Relaxed structures: GeCrTe3

The amount of V in a sheet of GeCrTe3 was varied, by putting it in place of one Cr atom in cells of 30 and 20 atoms. In each cell the atoms and the in-plane lattice relaxed.

A sheet of GeCrTe3, spin-polarized, relaxed in PBE (Quantum ESPRESSO):
10
Lattice="6.9112 0 0 -3.4556 5.9852 0 0 0 16.4016" pbc="T T F"
Te 4.332 0 6.471
Te 1.289 2.233 6.471
Te -2.166 3.752 6.471
Ge 0 0 6.994
Cr 3.456 1.995 8.201
Cr 0 3.99 8.201
Ge 0 0 9.408
Te 2.579 0 9.931
Te -1.289 2.233 9.931
Te 2.166 3.752 9.931

V substituting for Cr in a sheet of GeCrTe3, 16.7% V, spin-polarized, relaxed in PBE (Quantum ESPRESSO):
30
Lattice="10.3899 5.9986 0 -10.3899 5.9986 0 0 0 16.4016" pbc="T T F"
Te 1.272 2.229 6.467
Te -2.166 3.762 6.471
Te 4.758 3.783 6.467
Te -6.03 5.985 6.467
Te 0.881 6.001 6.476
Te 7.804 5.994 6.471
Te -2.17 8.234 6.476
Te 4.752 8.241 6.471
Te 1.289 9.76 6.476
Ge -3.454 5.995 6.993
Ge 3.461 6.009 6.993
Ge -0.008 11.99 6.993
Cr -3.463 2 8.195
V 3.463 2 8.201
Cr -6.927 4.002 8.201
Cr 0.003 3.998 8.201
Cr 6.924 3.998 8.201
Cr 0 7.998 8.206
Ge -3.456 5.992 9.408
Ge 3.465 6.009 9.408
Ge 10.38 5.995 9.408
Te -1.293 2.235 9.925
Te -4.752 3.761 9.925
Te 2.169 3.783 9.935
Te -7.823 5.985 9.935
Te -0.877 5.994 9.93
Te 6.045 6.001 9.925
Te -4.735 8.228 9.935
Te 2.175 8.241 9.93
Te -1.297 9.76 9.93

V substituting for Cr in a sheet of GeCrTe3, 25% V, spin-polarized, relaxed in PBE (Quantum ESPRESSO):
20
Lattice="10.4136 6.0123 0 -3.4593 5.9917 0 0 0 16.4016" pbc="T T F"
Te 1.275 2.225 6.467
Te -2.167 3.752 6.47
Te 4.778 3.781 6.473
Te 0.911 5.979 6.468
Te 7.829 6.005 6.471
Te 4.779 8.242 6.472
Ge 3.489 6.009 6.992
Ge 6.948 11.991 6.993
V 3.457 1.996 8.201
Cr 0.004 3.997 8.201
Cr 6.948 4.012 8.201
Cr 6.95 8.007 8.201
Ge 3.489 6.008 9.41
Ge 10.4 6.013 9.409
Te -1.293 2.238 9.931
Te 2.174 3.791 9.933
Te -0.895 5.984 9.935
Te 6.068 6.009 9.93
Te 2.204 8.239 9.928
Te 5.656 9.769 9.93

V substituting for Cr in a sheet of GeCrTe3, 25% V, spin-polarized, relaxed in r2SCAN (VASP):
20
Lattice="10.38 5.9929 0 -3.4539 5.9823 0 0 0 16.4016" pbc="T T F"
Te 1.253 2.193 6.472
Te 4.749 3.803 6.465
Te 0.934 5.967 6.471
Te 7.835 5.988 6.471
Te 4.739 8.193 6.471
Te 8.195 9.768 6.468
Ge 3.472 5.991 7.008
Ge 6.922 11.963 7.01
V 3.464 2 8.201
Cr -0.006 3.985 8.201
Cr 6.927 3.999 8.201
Cr 6.922 7.985 8.201
Ge 3.471 5.994 9.393
Ge 10.367 5.995 9.392
Te 2.18 3.808 9.93
Te -0.928 5.972 9.93
Te 6.011 5.99 9.931
Te 2.214 8.193 9.937
Te 9.103 8.196 9.933
Te 5.65 9.773 9.931
